Na3SbF6 (R3)

Na3SbF6 was built from Rb3SbF6 (R3) by replacing Rb by Na.

How was it computed?
HSE06: hybrid DFT (VASP), gave the structure
r2SCAN: meta-GGA DFT (VASP), relaxed for itself
SevenNet-l3i5: machine-learned potential, relaxed for itself

Computing times, on virtual CPUs of a shared Intel Xeon server
Method | k-points | One run
HSE06 (VASP) | 3×3×3 | 4.3 min on 8 CPUs
r2SCAN (VASP) | 5×5×5 | 4.5 min on 1 CPU
MS-PBEl (VASP) | 5×5×5 | 8.5 min on 1 CPU
RS-DDH (VASP) | 3×3×3 | 1.8 min on 8 CPUs
HSE06+BSE (VASP) | 4×4×4 | 3.3 min on 16 CPUs
SevenNet-l3i5 | n/a | under 1 s on 1 CPU
One run is the wall time to compute the 10-atom cell from scratch, at fixed geometry with those k-points, plus any analysis of its bands, orbitals and charges, which differs between methods. One run of RS-DDH (VASP) leaves out the run for its permittivity. Semilocal runs correct the energies, forces and stresses of HSE06 (VASP) for a coarse k-mesh, and a single run's time leaves them out. The time of a method with +BSE in its name includes its semilocal bands and screening, but not the run whose gap it borrows.

Spin-orbit coupling is left out of the properties listed below, though the crystal holds Sb. The HSE06 k-mesh is coarse, which can put its gap about 0.05 eV off.

What does the calculation predict?
Band gap (eV): HSE06 gives 5.51, r2SCAN gives 4.70
Formation energy (eV/atom): HSE06 gives −2.664, r2SCAN gives −2.809, SevenNet-l3i5 gives −2.652
Volume per atom (Å³): HSE06 gives 14.65, r2SCAN gives 13.82, SevenNet-l3i5 gives 15.38
Bulk modulus (GPa): SevenNet-l3i5 gives 31
Harmonic-mean electron mass (m_e): HSE06 gives 1.112, r2SCAN gives 1.218
Harmonic-mean hole mass (m_e): HSE06 gives 5.46

In HSE06 the gap is indirect. The hybrid RS-DDH in the program VASP disagrees on the band gap, giving 7.58 eV. Excitons were added by the Bethe-Salpeter equation (HSE06+BSE, in VASP), on PBEsol bands moved rigidly to the gap of HSE06. In tests, such excitons' binding energies lay up to 35% above those of published calculations. The ions are held still. In a polar crystal their screening weakens the real binding, at times severalfold if it is well under 1 eV. The equation's k-mesh and limited bands can put its refractive index 5% off, or 10% near the absorption edge. HSE06's gap is often 1 to 3 eV too narrow in a wide-gap crystal, and about 1 eV in a thin film, which puts the excitons too low by as much, and an index up to 15% too high. In HSE06+BSE, the lowest direct exciton's binding energy is 1.80 eV, the lowest bright exciton's energy is 3.79 eV and the mean refractive index at 589 nm is 1.70. The binding energy counts from the smallest direct gap, and that exciton is bright.

What is known of its stability?
At 0 K, SevenNet-l3i5 finds no imaginary vibration in a supercell of 80 atoms.

Where are the atoms?
data_Na3SbF6
_symmetry_space_group_name_H-M 'R3'
_symmetry_Int_Tables_number 146
_cell_length_a 5.963
_cell_length_b 5.963
_cell_length_c 14.269
_cell_angle_alpha 90
_cell_angle_beta 90
_cell_angle_gamma 120
loop_
_atom_site_label
_atom_site_fract_x
_atom_site_fract_y
_atom_site_fract_z
F1 0.0477 0.3687 0.0354
F2 0.4028 0.3212 0.182
Na1 0 0 0.9795
Na2 0 0 0.257
Na3 0 0 0.4713
Sb1 0 0 0.7505

Na has 6 F at 2.22 to 2.45 Å; Sb has 6 F at 2.08 to 2.28 Å.